Relaxed structures: Si3N4

Biaxial strain was applied to Si3N4 in the (0001) plane. Positive strain is tensile. The atoms and the rest of the lattice relaxed, so that the only stress is the imposed one.

Si3N4 (P31c), -1% biaxial strain in the (0001) plane, relaxed in PBEsol (VASP):
{"group": "P31c", "cell": {"a": 7.696, "c": 5.668}, "sites": [["N", "2a", 0, 0, 0.4897], ["N", "2b", "1/3", "2/3", 0.6385], ["N", "6c", 0.0016, 0.6834, 0.7361], ["N", "6c", 0.0453, 0.3894, 0.9682], ["Si", "6c", 0.0814, 0.5101, 0.6964], ["Si", "6c", 0.0846, 0.8309, 0.9886]]}

Si3N4 (P31c), -0.5% biaxial strain in the (0001) plane, relaxed in PBEsol (VASP):
{"group": "P31c", "cell": {"a": 7.735, "c": 5.651}, "sites": [["N", "2a", 0, 0, 0.4897], ["N", "2b", "1/3", "2/3", 0.1392], ["N", "6c", 0.0028, 0.3186, 0.2356], ["N", "6c", 0.0452, 0.6558, 0.4685], ["Si", "6c", 0.0819, 0.571, 0.1963], ["Si", "6c", 0.0853, 0.2536, 0.4887]]}

Si3N4 (P31c), +1% biaxial strain in the (0001) plane, other dimensions held, relaxed in PBEsol (VASP):
{"group": "P31c", "cell": {"a": 7.851, "c": 5.635}, "sites": [["N", "2a", 0, 0, 0.489], ["N", "2b", "1/3", "2/3", 0.1425], ["N", "6c", 0.0064, 0.3197, 0.2336], ["N", "6c", 0.0452, 0.6555, 0.4697], ["Si", "6c", 0.0832, 0.5704, 0.1965], ["Si", "6c", 0.0868, 0.2532, 0.4884]]}
